Relaxed structures: RuPt

One point defect at a time was put into RuPt: Ru vacancy; Pt-on-Ru antisite; Pt vacancy. The perfect cell has 32 atoms. Its lattice was held, and the atoms relaxed.

A neutral Ru vacancy in RuPt (R-3m), 32-atom cell, relaxed in r2SCAN (VASP):
{"group": "R-3m", "cell": {"a": 10.934, "c": 13.371}, "sites": [["Pt", "3a", 0, 0, 0], ["Pt", "9e", 0, 0.5, 0], ["Pt", "18f", 0, 0.2506, 0], ["Pt", "18h", 0.0829, 0.1659, 0.6634], ["Ru", "9d", 0, 0.5, 0.5], ["Ru", "18g", 0, 0.2532, 0.5], ["Ru", "18h", 0.0822, 0.1645, 0.1675]]}

A neutral Ru vacancy in RuPt (R-3m), 32-atom cell, relaxed in PBEsol (VASP):
{"group": "R-3m", "cell": {"a": 10.867, "c": 13.282}, "sites": [["Pt", "3b", 0, 0, 0.5], ["Pt", "9d", 0, 0.5, 0.5], ["Pt", "18g", 0, 0.2506, 0.5], ["Pt", "18h", 0.0829, 0.1659, 0.1637], ["Ru", "9e", 0, 0.5, 0], ["Ru", "18f", 0, 0.2526, 0], ["Ru", "18h", 0.0824, 0.1647, 0.6674]]}

A neutral Pt-on-Ru antisite in RuPt (R-3m), 32-atom cell, relaxed in r2SCAN (VASP):
{"group": "R-3m", "cell": {"a": 10.934, "c": 13.371}, "sites": [["Pt", "3a", 0, 0, 0], ["Pt", "3b", 0, 0, 0.5], ["Pt", "9e", 0, 0.5, 0], ["Pt", "18f", 0, 0.2497, 0], ["Pt", "18h", 0.0843, 0.1686, 0.6685], ["Ru", "9d", 0, 0.5, 0.5], ["Ru", "18g", 0, 0.2528, 0.5], ["Ru", "18h", 0.0833, 0.1666, 0.1665]]}

A neutral Pt-on-Ru antisite in RuPt (R-3m), 32-atom cell, relaxed in PBEsol (VASP):
{"group": "R-3m", "cell": {"a": 10.867, "c": 13.282}, "sites": [["Pt", "3a", 0, 0, 0], ["Pt", "3b", 0, 0, 0.5], ["Pt", "9d", 0, 0.5, 0.5], ["Pt", "18g", 0, 0.2497, 0.5], ["Pt", "18h", 0.0843, 0.1685, 0.1684], ["Ru", "9e", 0, 0.5, 0], ["Ru", "18f", 0, 0.2526, 0], ["Ru", "18h", 0.0833, 0.1666, 0.6665]]}

A neutral Pt vacancy in RuPt (R-3m), 32-atom cell, relaxed in r2SCAN (VASP):
{"group": "R-3m", "cell": {"a": 10.934, "c": 13.371}, "sites": [["Pt", "9e", 0, 0.5, 0], ["Pt", "18f", 0, 0.2412, 0], ["Pt", "18h", 0.0849, 0.1697, 0.6655], ["Ru", "3b", 0, 0, 0.5], ["Ru", "9d", 0, 0.5, 0.5], ["Ru", "18g", 0, 0.2497, 0.5], ["Ru", "18h", 0.0809, 0.1619, 0.1673]]}

A neutral Pt vacancy in RuPt (R-3m), 32-atom cell, relaxed in PBEsol (VASP):
{"group": "R-3m", "cell": {"a": 10.867, "c": 13.282}, "sites": [["Pt", "9e", 0, 0.5, 0], ["Pt", "18f", 0, 0.2418, 0], ["Pt", "18h", 0.0847, 0.1693, 0.6657], ["Ru", "3b", 0, 0, 0.5], ["Ru", "9d", 0, 0.5, 0.5], ["Ru", "18g", 0, 0.25, 0.5], ["Ru", "18h", 0.0813, 0.1627, 0.1671]]}
